Relaxed structures from a DFT study of C on P's site in InP (F-43m)

They can include metastable forms and reference structures, such as a clean host or a free molecule. Learned potentials proposed many of the starting structures, and made any amorphous part.

A periodic cell (CIn27P26, charge -1), relaxed in r2SCAN+rVV10:
54
Lattice="-8.8286 0 8.8286 0 8.8286 8.8286 -8.8286 8.8286 0" pbc="T T T"
In -11.748 8.826 2.949
In -8.836 5.911 2.951
P -4.413 4.419 4.413
P -7.329 7.396 4.374
P -10.26 10.328 4.376
In -2.941 2.94 5.882
In -8.83 2.95 5.92
In -11.768 5.883 5.884
In -5.898 5.894 5.885
In -14.703 8.825 5.905
In -8.834 8.825 5.862
P -7.355 10.301 7.344
P -7.315 4.374 7.401
P -10.291 7.35 7.361
P -4.412 7.362 7.356
P -13.274 10.327 7.392
P -10.296 13.245 7.356
In -11.739 2.949 8.827
In -14.702 5.909 8.817
In -8.828 5.858 8.828
In -11.787 8.826 8.82
In -5.887 8.84 8.831
In -8.822 11.774 8.83
In -11.769 14.723 8.838
In -17.47 9.008 9.012
In -14.886 11.59 9.006
P -10.257 4.373 10.34
P -7.354 7.348 10.301
P -13.279 7.398 10.322
C -16.185 10.309 10.296
P -10.307 10.302 10.299
P -4.402 10.301 10.303
P -13.278 13.205 10.262
P -7.355 13.258 10.299
P -10.26 16.225 10.274
In -14.898 9.01 11.581
In -17.476 11.592 11.594
In -11.771 5.896 11.756
In -8.823 8.839 11.77
In -11.798 11.781 11.775
In -5.89 11.776 11.767
In -14.71 14.688 11.772
P -10.299 7.362 13.244
P -13.284 10.266 13.197
P -16.22 13.205 13.203
P -10.294 13.231 13.242
P -13.243 16.179 13.238
P -7.354 10.302 13.256
In -11.771 8.855 14.712
In -14.708 11.78 14.682
In -17.642 14.724 14.714
P -10.255 10.263 16.232
P -13.239 13.23 16.186
P -16.206 16.225 16.223

A periodic cell (CIn27P26, charge +1), relaxed in r2SCAN+rVV10:
54
Lattice="-8.8286 0 8.8286 0 8.8286 8.8286 -8.8286 8.8286 0" pbc="T T T"
In -5.952 5.937 0.024
In -11.739 8.789 3.014
In -3.36 6.309 3.104
In -6.215 9.169 3.091
In -8.355 11.306 3.29
P -4.372 4.378 4.316
P -7.427 7.374 4.46
P -10.263 10.189 4.561
In -5.829 5.911 5.793
In -2.961 8.77 5.813
In -5.888 0.014 5.877
In -11.746 11.796 5.908
In -8.84 14.704 5.915
In -11.744 5.873 5.986
In -8.859 8.707 6.107
In -5.767 11.806 6.103
P -7.329 4.448 7.152
P -4.403 7.335 7.331
P -7.335 10.273 7.44
P -13.314 10.358 7.373
P -10.304 13.252 7.389
P -10.326 7.244 7.605
In -8.834 0.202 8.835
In -6.108 2.953 8.817
In -8.836 11.77 8.849
In -8.659 5.751 8.876
In -2.959 5.895 8.851
In -5.85 8.787 8.863
In -11.838 8.907 8.858
In -2.803 11.595 8.863
C -8.068 2.172 9.66
P -9.338 3.444 9.969
P -13.565 7.667 10.313
P -4.364 10.246 10.344
P -10.33 10.325 10.321
P -13.326 13.208 10.259
P -7.39 13.267 10.311
P -10.279 16.256 10.266
P -7.309 7.308 10.354
In -8.819 8.845 11.71
In -5.907 11.756 11.695
In -11.823 11.813 11.764
In -14.669 14.679 11.841
In -8.869 14.761 11.762
P -10.271 7.312 13.162
P -7.344 10.287 13.191
P -10.352 13.29 13.213
P -13.255 10.364 13.3
P -13.211 16.152 13.325
P -16.079 13.21 13.391
In -8.849 11.789 14.587
P -10.316 10.252 15.983
P -16.228 16.265 16.207
P -13.12 13.267 16.422

A periodic cell (CIn27P26, atomic moments summing to 0.5 μB), relaxed in r2SCAN+rVV10:
54
Lattice="-8.8286 0 8.8286 0 8.8286 8.8286 -8.8286 8.8286 0" pbc="T T T"
In -2.829 2.83 0.021
In -5.943 5.947 0.02
In -8.852 5.936 2.958
In -3.224 6.173 3.014
In -11.74 8.808 3.008
In -6.195 9.129 3.005
In -8.307 11.25 3.24
P -4.361 4.365 4.338
P -7.382 7.359 4.464
P -10.251 10.201 4.551
In -5.815 5.904 5.801
In -2.964 8.764 5.811
In -5.893 0.021 5.897
In -11.747 11.779 5.923
In -8.819 14.711 5.923
In -11.759 5.879 5.965
In -8.842 8.705 6.067
In -5.772 11.783 6.051
P -7.333 4.468 7.175
P -4.391 7.328 7.344
P -7.337 10.273 7.425
P -13.332 10.369 7.403
P -10.295 13.25 7.394
P -10.336 7.275 7.558
In -8.827 0.271 8.878
In -6.161 2.958 8.857
In -8.727 5.769 8.867
In -5.852 8.79 8.854
In -11.843 8.899 8.857
In -8.825 11.769 8.856
In -11.772 14.725 8.87
C -8.139 2.263 9.696
P -9.417 3.518 10.004
P -7.323 7.313 10.334
P -13.485 7.593 10.326
P -10.323 10.318 10.323
P -4.372 10.258 10.33
P -13.32 13.204 10.268
P -7.378 13.268 10.32
P -10.263 16.261 10.283
In -8.812 8.839 11.727
In -5.899 11.752 11.717
In -11.827 11.794 11.78
In -14.687 14.68 11.83
P -10.261 7.306 13.179
P -7.355 10.298 13.214
P -10.348 13.281 13.218
P -13.251 10.319 13.285
P -13.23 16.167 13.311
P -16.097 13.195 13.366
In -8.859 11.791 14.637
P -10.348 10.253 16.007
P -16.24 16.286 16.236
P -13.162 13.267 16.37

A periodic cell (CIn64P63, charge -1), relaxed in r2SCAN+rVV10:
128
Lattice="-11.7714 0 11.7714 0 11.7714 11.7714 -11.7714 11.7714 0" pbc="T T T"
In -5.877 2.936 2.939
In -11.776 8.852 2.947
In -14.688 11.765 2.948
P -4.411 4.41 4.413
P -7.359 7.359 4.412
P -10.281 10.345 4.365
P -13.195 13.26 4.367
In -8.833 2.937 5.895
In -11.77 5.886 5.891
In -5.887 5.885 5.884
In -8.841 8.856 5.856
In -17.652 11.769 5.89
In -11.776 11.765 5.858
In -14.686 14.703 5.857
P -10.3 13.24 7.341
P -7.357 4.411 7.36
P -10.286 7.353 7.358
P -4.414 7.357 7.357
P -13.239 10.297 7.355
P -7.36 10.3 7.353
P -16.185 13.252 7.357
P -13.242 16.182 7.354
In -14.711 5.879 8.832
In -2.942 5.886 8.829
In -17.657 8.825 8.829
In -11.77 8.821 8.826
In -5.887 8.831 8.829
In -14.717 11.769 8.824
In -8.834 11.775 8.82
In -11.767 14.708 8.819
In -11.773 2.944 8.86
In -8.838 5.856 8.857
In -20.594 11.765 8.855
In -17.685 14.703 8.856
P -13.237 7.348 10.305
P -7.358 7.352 10.302
P -16.186 10.297 10.303
P -10.298 10.296 10.299
P -4.411 10.3 10.303
P -13.243 13.241 10.298
P -7.356 13.237 10.299
P -19.174 13.26 10.347
P -16.187 16.182 10.301
P -10.302 16.183 10.299
P -13.24 19.13 10.302
P -10.274 4.361 10.35
In -14.684 2.943 11.77
In -17.652 5.886 11.772
In -11.773 5.852 11.77
In -14.716 8.821 11.772
In -8.834 8.819 11.777
In -20.595 8.852 11.766
In -17.681 11.765 11.766
In -11.773 11.768 11.769
In -5.878 11.775 11.777
In -14.722 14.708 11.775
In -8.827 14.715 11.77
In -17.685 17.627 11.781
In -11.766 17.664 11.775
In -14.686 20.628 11.783
In -23.354 11.954 11.96
In -20.785 14.522 11.958
P -10.299 7.338 13.243
P -13.243 10.296 13.244
P -7.356 10.296 13.242
C -22.071 13.241 13.242
P -16.2 13.24 13.242
P -10.299 13.239 13.243
P -4.399 13.239 13.244
P -19.177 16.133 13.219
P -13.243 16.183 13.241
P -7.356 16.183 13.245
P -16.186 19.125 13.23
P -10.299 19.14 13.243
P -13.194 22.117 13.224
P -13.192 4.361 13.268
P -16.184 7.353 13.256
P -19.176 10.345 13.26
In -20.787 11.954 14.525
In -23.356 14.522 14.528
In -14.685 5.856 14.704
In -11.766 8.82 14.709
In -17.685 8.856 14.701
In -14.722 11.776 14.709
In -8.826 11.768 14.717
In -17.686 14.716 14.716
In -11.773 14.715 14.716
In -20.597 17.625 14.716
In -14.718 17.658 14.713
In -8.833 17.664 14.709
In -17.654 20.593 14.714
P -19.178 13.218 16.134
P -22.095 16.133 16.136
P -13.241 7.352 16.184
P -16.189 10.3 16.183
P -10.301 10.296 16.187
P -13.242 13.238 16.187
P -7.355 13.241 16.188
P -16.188 16.177 16.182
P -10.297 16.183 16.187
P -19.132 19.119 16.182
P -13.239 19.125 16.183
P -16.182 22.068 16.183
In -17.686 11.783 17.628
In -20.597 14.716 17.626
In -23.532 17.628 17.628
In -14.713 8.831 17.655
In -11.765 11.775 17.666
In -14.717 14.711 17.661
In -17.658 17.651 17.655
In -20.6 20.593 17.66
In -14.713 20.597 17.657
P -13.24 10.3 19.132
P -16.185 13.226 19.129
P -10.298 13.24 19.145
P -19.132 16.177 19.125
P -13.237 16.176 19.133
P -22.084 19.125 19.128
P -16.184 19.121 19.129
P -19.13 22.069 19.132
In -14.685 11.782 20.629
In -17.653 14.711 20.597
In -20.6 17.658 20.595
In -23.53 20.628 20.628
P -13.192 13.216 22.123
P -16.181 16.176 22.077
P -19.13 19.125 22.074
P -22.089 22.116 22.12

A periodic cell (CIn27P26, charge -1), relaxed in HSE06:
54
Lattice="-8.8286 0 8.8286 0 8.8286 8.8286 -8.8286 8.8286 0" pbc="T T T"
In -5.886 2.948 2.942
In -8.834 5.905 2.948
In -11.752 8.826 2.947
P -4.412 4.42 4.415
P -7.339 7.394 4.376
P -10.263 10.317 4.379
In -8.828 2.95 5.91
In -11.768 5.884 5.886
In -5.899 5.895 5.885
In -14.704 8.826 5.903
In -8.833 8.826 5.867
In -11.769 11.768 5.883
P -7.326 4.376 7.397
P -10.294 7.351 7.359
P -4.411 7.36 7.355
P -13.273 10.318 7.391
P -7.356 10.3 7.35
P -10.297 13.249 7.356
In -11.746 2.95 8.827
In -14.704 5.906 8.819
In -8.828 5.866 8.826
In -11.785 8.826 8.82
In -5.886 8.836 8.829
In -8.826 11.776 8.827
In -11.771 14.723 8.841
In -17.47 9.013 9.012
In -14.891 11.589 9.007
P -10.258 4.376 10.327
P -13.275 7.394 10.314
P -7.354 7.351 10.301
C -16.183 10.306 10.298
P -10.302 10.299 10.297
P -4.406 10.3 10.302
P -13.279 13.204 10.274
P -7.354 13.249 10.299
P -10.26 16.222 10.283
In -14.896 9.012 11.584
In -17.475 11.589 11.59
In -11.769 5.894 11.756
In -8.825 8.836 11.77
In -11.79 11.78 11.772
In -14.709 14.696 11.772
P -10.299 7.361 13.244
P -13.279 10.279 13.201
P -16.208 13.205 13.202
P -10.295 13.235 13.243
P -13.24 16.18 13.242
P -7.352 10.299 13.251
In -11.771 8.855 14.713
In -14.71 11.78 14.69
In -17.641 14.722 14.711
P -10.257 10.276 16.226
P -13.24 13.234 16.187
P -16.199 16.222 16.221

A periodic cell (CIn27P26, net moment 1 μB), relaxed in HSE06:
54
Lattice="-8.8286 0 8.8286 0 8.8286 8.8286 -8.8286 8.8286 0" pbc="T T T"
In -8.838 5.904 2.944
In -11.757 8.828 2.942
P -4.415 4.412 4.41
P -7.342 7.383 4.373
P -10.267 10.31 4.374
In -2.944 2.942 5.88
In -8.834 2.951 5.905
In -11.77 5.888 5.882
In -5.901 5.894 5.883
In -14.709 8.828 5.898
In -8.835 8.83 5.863
P -7.359 10.292 7.346
P -7.332 4.366 7.393
P -10.296 7.345 7.355
P -4.415 7.352 7.352
P -13.278 10.31 7.387
P -10.3 13.239 7.352
In -11.749 2.951 8.82
In -14.707 5.905 8.814
In -8.829 5.868 8.824
In -2.949 5.891 8.835
In -11.788 8.83 8.817
In -5.888 8.837 8.825
In -8.828 11.777 8.824
In -17.478 9.007 9.004
In -14.899 11.592 9.005
P -10.26 4.366 10.321
P -7.357 7.347 10.297
P -13.278 7.384 10.31
C -16.188 10.292 10.293
P -10.305 10.292 10.294
P -4.409 10.293 10.298
P -13.284 13.194 10.271
P -7.357 13.242 10.294
P -10.267 16.21 10.277
In -14.901 9.01 11.579
In -17.477 11.592 11.583
In -11.771 5.895 11.753
In -8.828 8.838 11.767
In -11.795 11.778 11.769
In -5.888 11.777 11.766
In -14.714 14.697 11.767
P -10.302 7.353 13.239
P -13.283 10.267 13.196
P -7.355 10.294 13.247
P -16.211 13.195 13.198
P -10.301 13.227 13.24
P -13.244 16.172 13.237
In -8.817 5.893 14.705
In -11.774 8.853 14.709
In -14.711 11.778 14.684
P -10.262 10.265 16.221
P -13.242 13.227 16.18
P -16.204 16.211 16.215

A periodic cell (CIn27P26, charge +1), relaxed in HSE06:
54
Lattice="-8.8286 0 8.8286 0 8.8286 8.8286 -8.8286 8.8286 0" pbc="T T T"
In -5.949 5.937 0.023
In -8.865 5.937 2.935
In -11.734 8.791 3.011
In -6.194 9.148 3.092
In -3.378 6.325 3.158
In -8.365 11.312 3.271
P -4.382 4.373 4.336
P -7.426 7.383 4.461
P -10.258 10.194 4.555
In -5.835 5.918 5.8
In -2.967 8.774 5.818
In -5.888 0.012 5.886
In -11.743 11.788 5.914
In -8.835 14.698 5.918
In -11.751 5.875 5.98
In -8.862 8.715 6.101
In -5.772 11.81 6.096
P -7.326 4.444 7.154
P -4.405 7.34 7.337
P -7.333 10.275 7.432
P -13.314 10.356 7.38
P -10.303 13.25 7.393
P -10.327 7.243 7.593
In -8.836 0.201 8.835
In -6.106 2.955 8.818
In -8.833 11.767 8.849
In -8.656 5.756 8.863
In -2.959 5.896 8.852
In -5.854 8.792 8.864
In -11.835 8.902 8.856
In -2.807 11.59 8.852
C -8.069 2.172 9.646
P -9.338 3.446 9.951
P -13.545 7.651 10.315
P -4.364 10.248 10.345
P -10.335 10.328 10.32
P -13.323 13.208 10.257
P -7.39 13.27 10.311
P -10.276 16.255 10.265
P -7.308 7.304 10.355
In -8.819 8.845 11.707
In -5.907 11.757 11.697
In -11.827 11.813 11.766
In -14.668 14.675 11.842
P -10.264 7.323 13.177
P -7.342 10.282 13.193
P -10.35 13.291 13.212
P -13.262 10.363 13.3
P -13.214 16.159 13.318
P -16.086 13.203 13.381
In -8.847 11.787 14.585
P -10.311 10.248 15.983
P -16.231 16.262 16.213
P -13.122 13.266 16.415

A periodic cell (CIn27P26, net moment 1 μB), relaxed in HSE06:
54
Lattice="-8.8286 0 8.8286 0 8.8286 8.8286 -8.8286 8.8286 0" pbc="T T T"
In -2.827 2.83 0.009
In -5.941 5.945 0.02
In -8.848 5.941 2.958
In -11.736 8.805 3.006
In -6.189 9.125 3.015
In -3.272 6.221 3.094
In -8.307 11.248 3.216
P -4.368 4.355 4.355
P -7.377 7.361 4.465
P -10.246 10.205 4.537
In -5.825 5.902 5.811
In -2.961 8.771 5.821
In -5.892 0.017 5.906
In -11.738 11.765 5.929
In -8.811 14.698 5.929
In -11.765 5.881 5.961
In -5.776 11.785 6.039
In -8.841 8.712 6.056
P -7.331 4.459 7.179
P -4.395 7.331 7.346
P -7.33 10.272 7.418
P -13.331 10.368 7.41
P -10.297 13.248 7.4
P -10.335 7.277 7.545
In -8.825 0.273 8.879
In -6.161 2.956 8.859
In -8.728 5.767 8.853
In -5.854 8.793 8.861
In -11.837 8.895 8.854
In -8.822 11.763 8.854
In -11.774 14.727 8.873
C -8.14 2.265 9.681
P -9.419 3.522 9.986
P -7.324 7.303 10.333
P -13.478 7.588 10.325
P -10.329 10.322 10.323
P -4.366 10.263 10.329
P -13.319 13.201 10.264
P -7.381 13.27 10.317
P -10.258 16.261 10.28
In -8.81 8.84 11.719
In -5.902 11.751 11.713
In -11.833 11.795 11.783
In -14.684 14.675 11.831
P -10.248 7.315 13.194
P -7.352 10.291 13.215
P -10.349 13.285 13.215
P -13.25 10.312 13.287
P -13.233 16.172 13.306
P -16.103 13.189 13.354
In -8.859 11.792 14.63
P -10.338 10.254 16.011
P -16.243 16.282 16.242
P -13.166 13.265 16.362

A periodic cell (CIn27P26, charge -1), relaxed in DD-RSH-CAM:
54
Lattice="-8.8286 0 8.8286 0 8.8286 8.8286 -8.8286 8.8286 0" pbc="T T T"
In -11.748 8.826 2.949
In -8.836 5.911 2.951
P -4.413 4.419 4.413
P -7.329 7.396 4.374
P -10.26 10.328 4.376
In -2.941 2.94 5.882
In -8.83 2.95 5.92
In -11.768 5.883 5.884
In -5.898 5.894 5.885
In -14.703 8.825 5.905
In -8.834 8.825 5.862
P -7.355 10.301 7.344
P -7.315 4.374 7.401
P -10.291 7.35 7.361
P -4.412 7.362 7.356
P -13.274 10.327 7.392
P -10.296 13.245 7.356
In -11.739 2.949 8.827
In -14.702 5.909 8.817
In -8.828 5.858 8.828
In -11.787 8.826 8.82
In -5.887 8.84 8.831
In -8.822 11.774 8.83
In -11.769 14.723 8.838
In -17.47 9.008 9.012
In -14.886 11.59 9.006
P -10.257 4.373 10.34
P -7.354 7.348 10.301
P -13.279 7.398 10.322
C -16.185 10.309 10.296
P -10.307 10.302 10.299
P -4.402 10.301 10.303
P -13.278 13.205 10.262
P -7.355 13.258 10.299
P -10.26 16.225 10.274
In -14.898 9.01 11.581
In -17.476 11.592 11.594
In -11.771 5.896 11.756
In -8.823 8.839 11.77
In -11.798 11.781 11.775
In -5.89 11.776 11.767
In -14.71 14.688 11.772
P -10.299 7.362 13.244
P -13.284 10.266 13.197
P -16.22 13.205 13.203
P -10.294 13.231 13.242
P -13.243 16.179 13.238
P -7.354 10.302 13.256
In -11.771 8.855 14.712
In -14.708 11.78 14.682
In -17.642 14.724 14.714
P -10.255 10.263 16.232
P -13.239 13.23 16.186
P -16.206 16.225 16.223

A periodic cell (CIn27P26, net moment 1 μB), relaxed in DD-RSH-CAM:
54
Lattice="-8.8286 0 8.8286 0 8.8286 8.8286 -8.8286 8.8286 0" pbc="T T T"
In -8.84 5.908 2.946
In -11.756 8.826 2.945
P -4.415 4.412 4.41
P -7.335 7.385 4.372
P -10.265 10.317 4.371
In -2.942 2.941 5.876
In -8.834 2.953 5.912
In -11.767 5.888 5.882
In -5.898 5.895 5.883
In -14.706 8.83 5.901
In -8.834 8.829 5.86
P -7.355 10.296 7.339
P -7.32 4.367 7.397
P -10.292 7.346 7.359
P -4.414 7.356 7.353
P -13.275 10.32 7.388
P -10.3 13.238 7.353
In -11.743 2.954 8.822
In -14.705 5.908 8.811
In -8.829 5.862 8.827
In -2.949 5.891 8.835
In -11.789 8.831 8.818
In -5.89 8.839 8.827
In -8.823 11.777 8.825
In -17.48 9 9.004
In -14.898 11.586 9
P -10.259 4.367 10.335
P -7.355 7.342 10.3
P -13.279 7.387 10.316
C -16.188 10.291 10.292
P -10.308 10.298 10.296
P -4.404 10.296 10.297
P -13.29 13.192 10.257
P -7.356 13.249 10.295
P -10.268 16.213 10.272
In -14.905 9.002 11.575
In -17.481 11.587 11.582
In -11.772 5.897 11.756
In -8.827 8.838 11.766
In -11.807 11.779 11.77
In -5.89 11.776 11.765
In -14.714 14.687 11.77
P -10.302 7.356 13.242
P -13.291 10.252 13.189
P -16.226 13.192 13.193
P -10.301 13.223 13.237
P -13.247 16.171 13.237
P -7.357 10.295 13.251
In -8.817 5.892 14.707
In -11.774 8.858 14.71
In -14.708 11.781 14.673
P -10.258 10.258 16.226
P -13.241 13.225 16.178
P -16.209 16.214 16.215

A periodic cell (CIn27P26, charge +1), relaxed in DD-RSH-CAM:
54
Lattice="-8.8286 0 8.8286 0 8.8286 8.8286 -8.8286 8.8286 0" pbc="T T T"
In -5.95 5.936 0.023
In -8.863 5.939 2.936
In -11.733 8.791 3.012
In -3.365 6.312 3.131
In -6.199 9.153 3.077
In -8.368 11.315 3.277
P -4.375 4.371 4.328
P -7.42 7.387 4.459
P -10.262 10.194 4.56
In -5.831 5.916 5.795
In -2.965 8.77 5.813
In -5.887 0.011 5.886
In -11.744 11.789 5.916
In -8.836 14.7 5.92
In -11.75 5.875 5.981
In -8.864 8.709 6.104
In -5.767 11.812 6.098
P -7.325 4.445 7.154
P -4.406 7.34 7.337
P -7.332 10.274 7.428
P -13.316 10.358 7.381
P -10.303 13.251 7.395
P -10.329 7.24 7.6
In -8.835 0.201 8.841
In -6.108 2.953 8.822
In -8.832 11.765 8.848
In -8.657 5.756 8.869
In -2.96 5.896 8.853
In -5.855 8.793 8.865
In -11.835 8.904 8.857
In -2.807 11.59 8.857
C -8.074 2.177 9.646
P -9.342 3.449 9.957
P -13.548 7.653 10.309
P -4.365 10.248 10.347
P -10.335 10.33 10.321
P -13.324 13.207 10.256
P -7.392 13.271 10.31
P -10.276 16.255 10.265
P -7.307 7.306 10.358
In -8.82 8.846 11.707
In -5.908 11.757 11.696
In -11.83 11.811 11.767
In -14.668 14.674 11.843
P -10.263 7.316 13.17
P -7.342 10.282 13.194
P -10.352 13.293 13.209
P -13.265 10.359 13.299
P -13.213 16.158 13.318
P -16.086 13.206 13.386
In -8.848 11.788 14.585
P -10.311 10.247 15.985
P -16.232 16.265 16.215
P -13.117 13.268 16.421

A periodic cell (CIn27P26, net moment 1 μB), relaxed in DD-RSH-CAM:
54
Lattice="-8.8286 0 8.8286 0 8.8286 8.8286 -8.8286 8.8286 0" pbc="T T T"
In -2.827 2.834 0.016
In -5.942 5.945 0.019
In -8.847 5.943 2.959
In -11.736 8.805 3.006
In -6.193 9.129 2.998
In -3.252 6.2 3.061
In -8.311 11.251 3.225
P -4.361 4.356 4.347
P -7.372 7.367 4.461
P -10.251 10.204 4.542
In -5.821 5.901 5.806
In -2.96 8.768 5.817
In -5.891 0.016 5.906
In -11.74 11.767 5.93
In -8.812 14.701 5.93
In -11.764 5.881 5.961
In -5.773 11.787 6.04
In -8.844 8.709 6.058
P -7.331 4.462 7.181
P -4.395 7.331 7.347
P -7.33 10.272 7.414
P -13.333 10.37 7.41
P -10.296 13.249 7.402
P -10.337 7.275 7.55
In -8.821 0.274 8.885
In -6.162 2.952 8.863
In -8.732 5.767 8.86
In -5.855 8.793 8.861
In -11.838 8.897 8.855
In -8.821 11.762 8.853
In -11.774 14.727 8.874
C -8.143 2.269 9.686
P -9.421 3.523 9.996
P -7.324 7.304 10.335
P -13.478 7.588 10.323
P -10.33 10.324 10.324
P -4.367 10.263 10.331
P -13.32 13.2 10.262
P -7.382 13.27 10.317
P -10.257 16.262 10.278
In -8.812 8.84 11.72
In -5.902 11.752 11.714
In -11.835 11.794 11.783
In -14.683 14.674 11.83
P -10.249 7.307 13.186
P -7.352 10.292 13.216
P -10.35 13.286 13.213
P -13.256 10.309 13.283
P -13.232 16.171 13.306
P -16.103 13.194 13.358
In -8.86 11.793 14.633
P -10.339 10.252 16.014
P -16.245 16.285 16.243
P -13.163 13.268 16.367
